ZrNiSn (P63mc)

ZrNiSn was built from ZrPdSn (P63mc) by replacing Pd by Ni.

The geometry is from r2SCAN (our DFT code, 500 eV cutoff) under symmetry constraints. Values from the hybrid HSE06 (our DFT code) follow a separate relaxation.

Computing times, on virtual CPUs of a shared AMD EPYC server
Method | k-points | One run
r2SCAN (our DFT code) | 9×9×5 | 54 s on 1 CPU
LAK (VASP) | 9×9×5 | not given
HSE06 (our DFT code) | 7×7×4 | 1.7 min on 2 CPUs
PBEsol+DMFT (w2dynamics) | 12×12×6 | not given
One run is the wall time to compute the 6-atom cell from scratch, at fixed geometry with those k-points, plus any analysis of its bands, orbitals and charges, which differs between methods. DMFT's k-points and times are for primitive cells, which can have fewer atoms, and one run covers its bands and all the iterations of its loop.

The properties listed below are for a state with no moment on Ni. HSE06 tends to make a metal's bands too wide and its moments too large, so a GGA is often nearer to measurement.

{"space_group": "P63mc (No. 186)", "abc_angstrom": [4.31, 4.31, 6.893], "angles": [90, 90, 120], "sites": [["Zr", "2a", 0, 0, 0.0103], ["Ni", "2b", 0.3333, 0.6667, 0.1526], ["Sn", "2b", 0.6667, 0.3333, 0.2667]]}

Property | Method and value
Formation energy (eV/atom) | r2SCAN gives −0.648, HSE06 gives −0.702
Volume per atom (Å³) | r2SCAN gives 18.48, HSE06 gives 18.27

It has no band gap in r2SCAN, and the states at the Fermi level are mainly Zr d and Ni d. It has none in HSE06 either. Dynamical mean-field theory (PBEsol+DMFT in w2dynamics; U = 8.5 eV and J = 0.93 eV on Ni d) describes the paramagnet at 600 K. Such results depend on U and J. The paramagnet is a Fermi liquid. It has a mass enhancement of 1.1 and no large unscreened d moment.

A sample of this composition has been made, with a cell that fits F-43m (Fu et al., 2019).

At 0 K, r2SCAN finds no imaginary vibration in a supercell of 108 atoms.